Relaxed structures from a DFT study of As on Ge's site in GeSi (F-43m)

They can include metastable forms and reference structures, such as a clean host or a free molecule. Learned potentials proposed many of the starting structures, and made any amorphous part.

A periodic cell (AsGe26Si27, charge +1), relaxed in r2SCAN:
54
Lattice="-8.3202 0 8.3202 0 8.3202 8.3202 -8.3202 8.3202 0" pbc="T T T"
Ge -2.78 2.781 0.017
Ge -5.541 5.539 0.025
Ge -2.773 0.012 2.776
Ge -5.54 2.765 2.776
Ge -0.016 2.78 2.78
Ge -8.296 5.54 2.781
Ge -2.775 5.535 2.776
Ge -5.536 8.293 2.784
Si -4.158 4.156 4.162
Si -6.931 6.936 4.177
Si -9.702 9.705 4.168
Ge -5.548 0.013 5.548
Ge -8.303 2.779 5.541
Ge -5.542 5.535 5.547
Ge -0.022 5.541 5.541
Ge -11.092 5.554 5.548
Ge -2.784 8.295 5.536
Ge -11.094 11.086 5.545
Ge -8.318 8.318 5.553
Ge -5.553 11.093 5.552
Si -6.937 4.173 6.938
Si -9.707 6.941 6.935
Si -4.173 6.939 6.936
Si -12.472 9.707 6.936
Si -6.935 9.711 6.936
Si -9.707 12.472 6.934
As -8.319 0.013 8.318
Ge -5.543 2.777 8.303
Ge -2.778 5.542 8.3
Ge -8.32 5.554 8.319
Ge -11.088 8.32 8.322
Ge -5.553 8.319 8.321
Ge -8.319 11.089 8.321
Si -9.701 4.174 9.703
Si -12.464 6.936 9.708
Si -6.934 6.939 9.707
Si -15.227 9.729 9.735
Si -9.705 9.712 9.705
Si -4.164 9.704 9.703
Si -12.479 12.488 9.716
Si -6.931 12.469 9.711
Si -9.717 15.238 9.721
Ge -5.547 5.554 11.092
Ge -8.321 8.32 11.087
Ge -11.09 11.091 11.087
Si -9.706 6.937 12.466
Si -12.482 9.728 12.48
Si -6.935 9.707 12.472
Si -15.242 12.491 12.482
Si -9.718 12.489 12.477
Si -12.481 15.257 12.482
Si -9.734 9.731 15.226
Si -12.483 12.492 15.242
Si -15.239 15.234 15.242

A periodic cell (AsGe26Si27, charge -1), relaxed in r2SCAN:
54
Lattice="-8.3202 0 8.3202 0 8.3202 8.3202 -8.3202 8.3202 0" pbc="T T T"
Ge -2.771 2.764 0.021
Ge -0.016 2.766 2.769
Ge -2.772 5.536 2.772
Ge -5.546 8.29 2.773
Si -4.159 4.162 4.161
Si -6.938 6.936 4.165
Si -9.719 9.718 4.161
Ge -8.302 2.764 5.549
Ge -5.547 5.537 5.547
Ge -8.326 8.319 5.545
Ge -2.771 8.288 5.55
Ge -11.086 11.095 5.551
Ge -5.552 11.078 5.553
Si -6.934 4.181 6.933
Si -9.717 6.941 6.923
Si -4.166 6.934 6.941
Si -12.477 9.719 6.921
Si -6.935 9.71 6.939
Si -9.705 12.503 6.937
Ge -5.551 2.766 8.302
Ge -8.32 5.557 8.318
Ge -11.096 8.319 8.312
Ge -5.544 8.319 8.33
Ge -8.317 11.098 8.322
Ge -11.096 13.861 8.327
Ge -5.548 13.864 8.316
As -8.314 16.613 8.327
Si -9.706 4.181 9.705
Si -12.474 6.934 9.7
Si -6.925 6.941 9.716
Si -15.234 9.736 9.72
Si -9.704 9.71 9.703
Si -4.161 9.719 9.722
Si -12.479 12.478 9.712
Si -6.931 12.505 9.707
Si -9.771 15.278 9.762
Ge -8.312 8.321 11.096
Ge -11.09 11.077 11.089
Ge -5.551 11.094 11.09
Ge -13.866 13.85 11.097
Ge -8.324 13.865 11.091
Ge -11.118 16.637 11.119
Si -9.701 6.934 12.474
Si -12.479 9.71 12.483
Si -6.919 9.721 12.478
Si -15.249 12.481 12.486
Si -9.712 12.48 12.476
Si -12.48 15.251 12.48
Ge -5.523 8.319 13.841
Ge -11.097 13.848 13.862
Ge -16.633 13.868 13.869
Si -9.72 9.731 15.244
Si -12.483 12.481 15.249
Si -15.197 15.287 15.2

A periodic cell (AsGe26Si27, atomic moments summing to 0.3 μB), relaxed in r2SCAN:
54
Lattice="-8.3202 0 8.3202 0 8.3202 8.3202 -8.3202 8.3202 0" pbc="T T T"
Ge -2.775 2.771 0.018
Ge -5.544 5.542 0.006
Ge -2.785 0 2.786
Ge -0.016 2.772 2.774
Ge -8.314 5.544 2.775
Ge -2.774 5.536 2.775
Ge -5.541 8.293 2.778
Si -4.159 4.156 4.162
Si -6.935 6.935 4.169
Si -9.712 9.711 4.163
Ge -5.535 0.001 5.534
Ge -8.303 2.771 5.546
Ge -5.544 5.537 5.546
Ge -0.004 5.544 5.545
Ge -8.322 8.319 5.548
Ge -2.776 8.293 5.543
Ge -11.089 11.089 5.55
Ge -5.551 11.087 5.551
Si -6.934 4.176 6.935
Si -9.712 6.94 6.929
Si -4.168 6.935 6.938
Si -12.476 9.711 6.927
Si -6.934 9.71 6.936
Si -9.705 12.489 6.937
Ge -5.546 2.771 8.303
Ge -2.777 5.543 8.317
Ge -8.32 5.555 8.319
Ge -11.093 8.319 8.317
Ge -5.547 8.319 8.325
Ge -8.318 11.092 8.322
As -8.316 16.631 8.322
Si -9.704 4.176 9.705
Si -12.471 6.934 9.704
Si -6.929 6.94 9.712
Si -15.232 9.733 9.727
Si -9.705 9.71 9.706
Si -4.162 9.712 9.714
Si -12.48 12.484 9.714
Si -6.932 12.489 9.708
Si -9.747 15.265 9.743
Ge -8.316 8.32 11.093
Ge -11.09 11.087 11.089
Ge -5.548 11.089 11.092
Ge -13.865 13.864 11.097
Si -9.703 6.934 12.472
Si -12.479 9.719 12.482
Si -6.926 9.713 12.477
Si -15.246 12.485 12.483
Si -9.714 12.485 12.478
Si -12.48 15.259 12.48
Ge -11.096 13.863 13.863
Si -9.726 9.731 15.237
Si -12.481 12.486 15.246
Si -15.214 15.264 15.216

A periodic cell (AsGe63Si64, charge +1), relaxed in r2SCAN:
128
Lattice="-11.0936 0 11.0936 0 11.0936 11.0936 -11.0936 11.0936 0" pbc="T T T"
Ge -2.778 2.776 0.018
Ge -5.546 5.544 0.006
Ge -8.314 8.313 0.021
Ge -2.775 0.015 2.775
Ge -5.549 2.774 2.777
Ge -0.017 2.775 2.777
Ge -8.315 5.539 2.779
Ge -2.776 5.547 2.777
Ge -11.072 8.313 2.778
Ge -5.542 8.312 2.779
Ge -8.313 11.07 2.78
Si -4.16 4.159 4.161
Si -6.932 6.931 4.162
Si -9.706 9.706 4.175
Si -12.479 12.479 4.172
Ge -5.546 0.002 5.547
Ge -8.316 2.774 5.544
Ge -11.088 5.545 5.547
Ge -5.546 5.543 5.547
Ge -0.005 5.544 5.546
Ge -13.865 8.32 5.548
Ge -2.778 8.313 5.543
Ge -5.546 11.085 5.547
Ge -8.32 13.866 5.55
Ge -2.776 2.773 5.55
Ge -8.315 8.313 5.551
Ge -11.093 11.091 5.556
Si -6.933 4.16 6.933
Si -9.707 6.935 6.936
Si -4.161 6.931 6.932
Si -12.482 9.706 6.937
Si -6.935 9.708 6.936
Si -15.252 12.479 6.935
Si -9.705 12.482 6.936
Si -12.479 15.25 6.935
Ge -8.318 0.015 8.318
Ge -11.075 2.775 8.316
Ge -5.543 2.774 8.317
Ge -13.866 5.548 8.32
Ge -8.316 5.547 8.317
Ge -2.777 5.539 8.316
Ge -16.639 8.32 8.321
Ge -11.092 8.32 8.322
Ge -5.55 8.313 8.316
Ge -0.021 8.313 8.315
Ge -13.865 11.093 8.322
Ge -8.321 11.091 8.322
Ge -2.78 11.071 8.313
Ge -11.094 13.863 8.322
Ge -5.549 13.866 8.32
Ge -8.321 16.637 8.321
Si -9.708 4.173 9.707
Si -12.482 6.938 9.705
Si -6.935 6.935 9.708
Si -15.25 9.706 9.706
Si -9.707 9.708 9.707
Si -4.174 9.707 9.706
Si -18.015 12.479 9.707
Si -12.479 12.48 9.708
Si -6.936 12.482 9.705
Si -15.252 15.251 9.708
Si -9.705 15.251 9.705
Si -12.481 18.012 9.706
As -11.093 0.002 11.092
Ge -8.316 2.775 11.075
Ge -5.547 5.544 11.088
Ge -11.093 5.554 11.094
Ge -13.865 8.32 11.095
Ge -8.321 8.32 11.092
Ge -2.778 8.313 11.073
Ge -16.631 11.092 11.094
Ge -11.093 11.091 11.094
Ge -5.556 11.091 11.094
Ge -13.865 13.864 11.093
Ge -8.321 13.864 11.094
Ge -11.093 16.63 11.094
Si -12.479 4.173 12.48
Si -15.251 6.935 12.48
Si -9.705 6.938 12.482
Si -18.012 9.706 12.481
Si -12.48 9.708 12.479
Si -6.937 9.706 12.482
Si -20.778 12.497 12.503
Si -15.251 12.482 12.482
Si -9.708 12.48 12.479
Si -4.172 12.479 12.479
Si -18.027 15.254 12.486
Si -12.481 15.251 12.482
Si -6.935 15.25 12.479
Si -15.253 18.028 12.485
Si -9.706 18.012 12.482
Si -12.496 20.779 12.497
Ge -8.32 5.548 13.866
Ge -11.095 8.32 13.866
Ge -5.547 8.32 13.866
Ge -13.865 11.091 13.866
Ge -8.321 11.094 13.866
Ge -16.638 13.866 13.867
Ge -11.092 13.864 13.866
Ge -13.866 16.637 13.866
Si -9.705 9.706 15.249
Si -12.479 6.935 15.251
Si -15.251 9.708 15.251
Si -18.026 12.488 15.254
Si -12.482 12.482 15.25
Si -6.934 12.479 15.252
Si -20.794 15.254 15.254
Si -15.255 15.258 15.254
Si -9.708 15.251 15.252
Si -18.026 18.028 15.254
Si -12.486 18.027 15.253
Si -15.252 20.796 15.252
Ge -8.321 8.32 16.639
Ge -11.093 11.092 16.631
Ge -13.867 13.866 16.637
Ge -16.64 16.642 16.64
Si -12.481 9.706 18.012
Si -15.254 12.489 18.026
Si -9.707 12.48 18.014
Si -18.026 15.258 18.026
Si -12.487 15.254 18.026
Si -20.794 18.028 18.027
Si -15.254 18.029 18.026
Si -18.028 20.796 18.028
Si -12.503 12.499 20.778
Si -15.254 15.255 20.793
Si -18.027 18.028 20.794
Si -20.783 20.778 20.783

A periodic cell (AsGe63Si64, atomic moments summing to 0.3 μB), relaxed in r2SCAN:
128
Lattice="-11.0936 0 11.0936 0 11.0936 11.0936 -11.0936 11.0936 0" pbc="T T T"
Ge -2.773 2.767 0.017
Ge -8.312 8.315 0.008
Ge -2.784 0.012 2.783
Ge -5.553 2.772 2.78
Ge -0.016 2.767 2.773
Ge -8.318 5.547 2.775
Ge -2.776 5.548 2.777
Ge -11.088 8.316 2.778
Ge -5.543 8.313 2.773
Ge -8.316 11.074 2.778
Si -4.159 4.159 4.159
Si -6.932 6.934 4.162
Si -9.707 9.705 4.167
Si -12.489 12.485 4.169
Ge -8.313 2.772 5.541
Ge -5.546 5.541 5.548
Ge -13.869 8.323 5.547
Ge -8.319 8.314 5.55
Ge -2.773 8.314 5.544
Ge -11.096 11.093 5.549
Ge -5.547 11.088 5.546
Ge -2.781 2.773 5.554
Ge -8.327 13.863 5.551
Ge -11.091 16.637 5.551
Si -6.934 4.159 6.934
Si -9.71 6.934 6.935
Si -4.161 6.935 6.932
Si -12.485 9.71 6.935
Si -6.936 9.706 6.937
Si -15.256 12.477 6.929
Si -9.71 12.481 6.939
Si -12.484 15.255 6.934
Ge -8.31 0.011 8.308
Ge -11.076 2.768 8.32
Ge -5.539 2.772 8.313
Ge -13.863 5.549 8.324
Ge -8.316 5.548 8.317
Ge -2.777 5.545 8.317
Ge -16.641 8.324 8.316
Ge -11.093 8.321 8.319
Ge -5.55 8.313 8.321
Ge -0.006 8.317 8.314
Ge -13.87 11.095 8.317
Ge -8.323 11.089 8.323
Ge -2.778 11.074 8.316
Ge -11.099 13.867 8.321
Ge -5.551 13.864 8.326
Ge -8.321 16.632 8.32
Si -9.702 4.168 9.703
Si -12.478 6.939 9.709
Si -6.935 6.933 9.712
Si -15.252 9.71 9.702
Si -9.708 9.707 9.709
Si -4.168 9.705 9.706
Si -18.02 12.485 9.698
Si -12.484 12.481 9.704
Si -6.94 12.48 9.711
Si -15.252 15.255 9.704
Si -9.707 15.251 9.706
Si -12.483 18.028 9.704
Ge -8.319 2.77 11.076
Ge -11.093 5.543 11.094
Ge -13.868 8.322 11.093
Ge -8.319 8.321 11.094
Ge -2.782 8.314 11.084
Ge -16.638 11.093 11.091
Ge -11.094 11.095 11.093
Ge -5.548 11.092 11.096
Ge -13.866 13.867 11.088
Ge -8.322 13.867 11.098
Ge -16.635 16.637 11.097
Ge -11.095 16.637 11.092
Ge -5.55 16.638 11.091
As -11.091 22.17 11.097
Si -12.484 4.168 12.485
Si -15.251 6.933 12.476
Si -9.708 6.939 12.478
Si -18.019 9.706 12.48
Si -12.478 9.707 12.478
Si -6.935 9.709 12.484
Si -20.777 12.502 12.498
Si -15.247 12.48 12.476
Si -9.704 12.48 12.482
Si -4.169 12.485 12.487
Si -18.035 15.253 12.483
Si -12.481 15.251 12.48
Si -6.935 15.255 12.483
Si -15.249 18.032 12.491
Si -9.706 18.028 12.479
Si -12.528 20.785 12.519
Ge -8.325 5.547 13.863
Ge -11.093 8.321 13.868
Ge -5.545 8.323 13.869
Ge -13.864 11.089 13.864
Ge -8.317 11.095 13.869
Ge -16.637 13.864 13.859
Ge -11.089 13.867 13.865
Ge -13.867 16.632 13.866
Si -12.477 12.48 15.247
Si -20.797 15.251 15.246
Si -18.031 18.031 15.249
Si -12.494 18.033 15.249
Si -15.249 20.804 15.25
Si -12.476 6.933 15.252
Si -15.25 9.706 15.25
Si -9.702 9.709 15.251
Si -18.029 12.492 15.251
Si -6.93 12.476 15.258
Si -15.257 15.255 15.256
Si -9.703 15.255 15.252
Ge -8.319 8.322 16.64
Ge -11.091 11.091 16.638
Ge -13.861 13.863 16.635
Ge -16.641 16.645 16.64
Ge -11.094 16.638 16.636
Ge -16.639 22.171 16.641
Si -12.481 9.706 18.02
Si -15.252 12.492 18.029
Si -9.699 12.484 18.017
Si -18.025 15.255 18.023
Si -12.485 15.252 18.033
Si -20.789 18.033 18.032
Si -15.251 18.031 18.029
Si -18.033 20.803 18.028
Si -12.499 12.498 20.782
Si -15.246 15.251 20.796
Si -18.031 18.032 20.787
Si -20.756 20.787 20.759

A periodic cell (AsGe26Si27, charge +1), relaxed in HSE06:
54
Lattice="-8.3202 0 8.3202 0 8.3202 8.3202 -8.3202 8.3202 0" pbc="T T T"
Ge -2.78 2.781 0.017
Ge -5.541 5.539 0.025
Ge -2.773 0.012 2.776
Ge -5.54 2.765 2.776
Ge -0.016 2.78 2.78
Ge -8.296 5.54 2.781
Ge -2.775 5.535 2.776
Ge -5.536 8.293 2.784
Si -4.158 4.156 4.162
Si -6.931 6.936 4.177
Si -9.702 9.705 4.168
Ge -5.548 0.013 5.548
Ge -8.303 2.779 5.541
Ge -5.542 5.535 5.547
Ge -0.022 5.541 5.541
Ge -11.092 5.554 5.548
Ge -2.784 8.295 5.536
Ge -11.094 11.086 5.545
Ge -8.318 8.318 5.553
Ge -5.553 11.093 5.552
Si -6.937 4.173 6.938
Si -9.707 6.941 6.935
Si -4.173 6.939 6.936
Si -12.472 9.707 6.936
Si -6.935 9.711 6.936
Si -9.707 12.472 6.934
As -8.319 0.013 8.318
Ge -5.543 2.777 8.303
Ge -2.778 5.542 8.3
Ge -8.32 5.554 8.319
Ge -11.088 8.32 8.322
Ge -5.553 8.319 8.321
Ge -8.319 11.089 8.321
Si -9.701 4.174 9.703
Si -12.464 6.936 9.708
Si -6.934 6.939 9.707
Si -15.227 9.729 9.735
Si -9.705 9.712 9.705
Si -4.164 9.704 9.703
Si -12.479 12.488 9.716
Si -6.931 12.469 9.711
Si -9.717 15.238 9.721
Ge -5.547 5.554 11.092
Ge -8.321 8.32 11.087
Ge -11.09 11.091 11.087
Si -9.706 6.937 12.466
Si -12.482 9.728 12.48
Si -6.935 9.707 12.472
Si -15.242 12.491 12.482
Si -9.718 12.489 12.477
Si -12.481 15.257 12.482
Si -9.734 9.731 15.226
Si -12.483 12.492 15.242
Si -15.239 15.234 15.242

A periodic cell (AsGe26Si27, net moment 1 μB), relaxed in HSE06:
54
Lattice="-8.3202 0 8.3202 0 8.3202 8.3202 -8.3202 8.3202 0" pbc="T T T"
Ge -2.774 2.767 0.015
Ge -5.549 5.547 0
Ge -2.795 0.001 2.795
Ge -0.012 2.768 2.774
Ge -2.772 5.54 2.773
Ge -5.547 8.298 2.773
Si -4.159 4.161 4.16
Si -6.937 6.933 4.164
Si -9.714 9.711 4.162
Ge -5.526 0.001 5.525
Ge -8.306 2.769 5.545
Ge -5.547 5.539 5.548
Ge -8.323 8.32 5.546
Ge -11.092 11.091 5.549
Ge -2.771 8.299 5.551
Ge -5.55 11.088 5.551
Ge -8.318 13.869 5.551
Si -6.936 4.17 6.935
Si -9.711 6.938 6.928
Si -4.164 6.933 6.939
Si -12.479 9.711 6.926
Si -6.935 9.71 6.937
Si -9.707 12.49 6.934
Ge -5.546 2.77 8.307
Ge -8.32 5.552 8.321
Ge -11.094 8.319 8.316
Ge -5.544 8.32 8.325
Ge -8.319 11.096 8.322
Ge -11.092 13.867 8.322
As -8.316 16.605 8.325
Si -9.705 4.169 9.705
Si -12.476 6.934 9.703
Si -6.929 6.939 9.711
Si -15.242 9.726 9.714
Si -9.705 9.709 9.705
Si -4.162 9.712 9.716
Si -12.478 12.486 9.712
Si -6.931 12.491 9.708
Si -9.764 15.273 9.758
Ge -8.316 8.32 11.095
Ge -11.089 11.089 11.09
Ge -5.548 11.091 11.094
Ge -13.865 13.863 11.097
Ge -8.319 13.868 11.089
Si -9.702 6.934 12.478
Si -12.479 9.716 12.481
Si -6.925 9.712 12.479
Si -15.249 12.486 12.483
Si -9.711 12.488 12.478
Si -12.481 15.257 12.479
Ge -11.097 13.863 13.863
Si -9.712 9.723 15.249
Si -12.481 12.486 15.249
Si -15.199 15.275 15.201

A periodic cell (AsGe26Si27, charge -1), relaxed in HSE06:
54
Lattice="-8.3202 0 8.3202 0 8.3202 8.3202 -8.3202 8.3202 0" pbc="T T T"
Ge -2.77 2.759 0.018
Ge -0.013 2.762 2.77
Ge -2.77 5.541 2.771
Ge -5.55 8.295 2.77
Si -4.159 4.165 4.16
Si -6.94 6.934 4.16
Si -9.724 9.717 4.159
Ge -8.303 2.76 5.55
Ge -5.549 5.54 5.548
Ge -8.328 8.32 5.542
Ge -2.767 8.293 5.555
Ge -11.088 11.095 5.551
Ge -5.549 11.081 5.552
Si -6.933 4.174 6.932
Si -9.716 6.938 6.924
Si -4.161 6.932 6.941
Si -12.48 9.717 6.917
Si -6.935 9.709 6.937
Si -9.707 12.506 6.935
Ge -5.55 2.762 8.304
Ge -8.32 5.552 8.32
Ge -11.097 8.319 8.311
Ge -5.541 8.32 8.33
Ge -8.318 11.1 8.322
Ge -11.094 13.864 8.333
As -8.311 16.6 8.327
Si -9.708 4.173 9.707
Si -12.479 6.934 9.7
Si -6.925 6.94 9.715
Si -15.24 9.734 9.714
Si -9.706 9.709 9.705
Si -4.16 9.718 9.725
Si -12.48 12.48 9.71
Si -6.931 12.508 9.708
Si -9.781 15.287 9.769
Ge -8.31 8.321 11.099
Ge -11.089 11.081 11.091
Ge -5.551 11.095 11.091
Ge -13.863 13.853 11.1
Ge -8.331 13.869 11.088
Ge -11.122 16.635 11.122
Si -9.7 6.935 12.48
Si -12.478 9.708 12.482
Si -6.916 9.72 12.48
Si -15.249 12.481 12.484
Si -9.709 12.482 12.478
Si -12.48 15.255 12.48
Ge -13.841 16.636 13.838
Ge -16.627 13.87 13.871
Ge -11.098 13.85 13.86
Si -15.186 15.291 15.189
Si -9.712 9.726 15.253
Si -12.48 12.482 15.251
Ge -13.87 13.867 16.631

A periodic cell (AsGe26Si27, charge +1), relaxed in DD-RSH-CAM:
54
Lattice="-8.3202 0 8.3202 0 8.3202 8.3202 -8.3202 8.3202 0" pbc="T T T"
Ge -2.78 2.781 0.017
Ge -5.541 5.539 0.025
Ge -2.773 0.012 2.776
Ge -5.54 2.765 2.776
Ge -0.016 2.78 2.78
Ge -8.296 5.54 2.781
Ge -2.775 5.535 2.776
Ge -5.536 8.293 2.784
Si -4.158 4.156 4.162
Si -6.931 6.936 4.177
Si -9.702 9.705 4.168
Ge -5.548 0.013 5.548
Ge -8.303 2.779 5.541
Ge -5.542 5.535 5.547
Ge -0.022 5.541 5.541
Ge -11.092 5.554 5.548
Ge -2.784 8.295 5.536
Ge -11.094 11.086 5.545
Ge -8.318 8.318 5.553
Ge -5.553 11.093 5.552
Si -6.937 4.173 6.938
Si -9.707 6.941 6.935
Si -4.173 6.939 6.936
Si -12.472 9.707 6.936
Si -6.935 9.711 6.936
Si -9.707 12.472 6.934
As -8.319 0.013 8.318
Ge -5.543 2.777 8.303
Ge -2.778 5.542 8.3
Ge -8.32 5.554 8.319
Ge -11.088 8.32 8.322
Ge -5.553 8.319 8.321
Ge -8.319 11.089 8.321
Si -9.701 4.174 9.703
Si -12.464 6.936 9.708
Si -6.934 6.939 9.707
Si -15.227 9.729 9.735
Si -9.705 9.712 9.705
Si -4.164 9.704 9.703
Si -12.479 12.488 9.716
Si -6.931 12.469 9.711
Si -9.717 15.238 9.721
Ge -5.547 5.554 11.092
Ge -8.321 8.32 11.087
Ge -11.09 11.091 11.087
Si -9.706 6.937 12.466
Si -12.482 9.728 12.48
Si -6.935 9.707 12.472
Si -15.242 12.491 12.482
Si -9.718 12.489 12.477
Si -12.481 15.257 12.482
Si -9.734 9.731 15.226
Si -12.483 12.492 15.242
Si -15.239 15.234 15.242

A periodic cell (AsGe26Si27, net moment 1 μB), relaxed in DD-RSH-CAM:
54
Lattice="-8.3202 0 8.3202 0 8.3202 8.3202 -8.3202 8.3202 0" pbc="T T T"
Ge -2.775 2.771 0.018
Ge -5.544 5.542 0.006
Ge -2.785 0 2.786
Ge -0.016 2.772 2.774
Ge -8.314 5.544 2.775
Ge -2.774 5.536 2.775
Ge -5.541 8.293 2.778
Si -4.159 4.156 4.162
Si -6.935 6.935 4.169
Si -9.712 9.711 4.163
Ge -5.535 0.001 5.534
Ge -8.303 2.771 5.546
Ge -5.544 5.537 5.546
Ge -0.004 5.544 5.545
Ge -8.322 8.319 5.548
Ge -2.776 8.293 5.543
Ge -11.089 11.089 5.55
Ge -5.551 11.087 5.551
Si -6.934 4.176 6.935
Si -9.712 6.94 6.929
Si -4.168 6.935 6.938
Si -12.476 9.711 6.927
Si -6.934 9.71 6.936
Si -9.705 12.489 6.937
Ge -5.546 2.771 8.303
Ge -2.777 5.543 8.317
Ge -8.32 5.555 8.319
Ge -11.093 8.319 8.317
Ge -5.547 8.319 8.325
Ge -8.318 11.092 8.322
As -8.316 16.631 8.322
Si -9.704 4.176 9.705
Si -12.471 6.934 9.704
Si -6.929 6.94 9.712
Si -15.232 9.733 9.727
Si -9.705 9.71 9.706
Si -4.162 9.712 9.714
Si -12.48 12.484 9.714
Si -6.932 12.489 9.708
Si -9.747 15.265 9.743
Ge -8.316 8.32 11.093
Ge -11.09 11.087 11.089
Ge -5.548 11.089 11.092
Ge -13.865 13.864 11.097
Si -9.703 6.934 12.472
Si -12.479 9.719 12.482
Si -6.926 9.713 12.477
Si -15.246 12.485 12.483
Si -9.714 12.485 12.478
Si -12.48 15.259 12.48
Ge -11.096 13.863 13.863
Si -9.726 9.731 15.237
Si -12.481 12.486 15.246
Si -15.214 15.264 15.216

A periodic cell (AsGe26Si27, charge -1), relaxed in DD-RSH-CAM:
54
Lattice="-8.3202 0 8.3202 0 8.3202 8.3202 -8.3202 8.3202 0" pbc="T T T"
Ge -2.771 2.764 0.021
Ge -0.016 2.766 2.769
Ge -2.772 5.536 2.772
Ge -5.546 8.29 2.773
Si -4.159 4.162 4.161
Si -6.938 6.936 4.165
Si -9.719 9.718 4.161
Ge -8.302 2.764 5.549
Ge -5.547 5.537 5.547
Ge -8.326 8.319 5.545
Ge -2.771 8.288 5.55
Ge -11.086 11.095 5.551
Ge -5.552 11.078 5.553
Si -6.934 4.181 6.933
Si -9.717 6.941 6.923
Si -4.166 6.934 6.941
Si -12.477 9.719 6.921
Si -6.935 9.71 6.939
Si -9.705 12.503 6.937
Ge -5.551 2.766 8.302
Ge -8.32 5.557 8.318
Ge -11.096 8.319 8.312
Ge -5.544 8.319 8.33
Ge -8.317 11.098 8.322
Ge -11.096 13.861 8.327
Ge -5.548 13.864 8.316
As -8.314 16.613 8.327
Si -9.706 4.181 9.705
Si -12.474 6.934 9.7
Si -6.925 6.941 9.716
Si -15.234 9.736 9.72
Si -9.704 9.71 9.703
Si -4.161 9.719 9.722
Si -12.479 12.478 9.712
Si -6.931 12.505 9.707
Si -9.771 15.278 9.762
Ge -8.312 8.321 11.096
Ge -11.09 11.077 11.089
Ge -5.551 11.094 11.09
Ge -13.866 13.85 11.097
Ge -8.324 13.865 11.091
Ge -11.118 16.637 11.119
Si -9.701 6.934 12.474
Si -12.479 9.71 12.483
Si -6.919 9.721 12.478
Si -15.249 12.481 12.486
Si -9.712 12.48 12.476
Si -12.48 15.251 12.48
Ge -5.523 8.319 13.841
Ge -11.097 13.848 13.862
Ge -16.633 13.868 13.869
Si -9.72 9.731 15.244
Si -12.483 12.481 15.249
Si -15.197 15.287 15.2
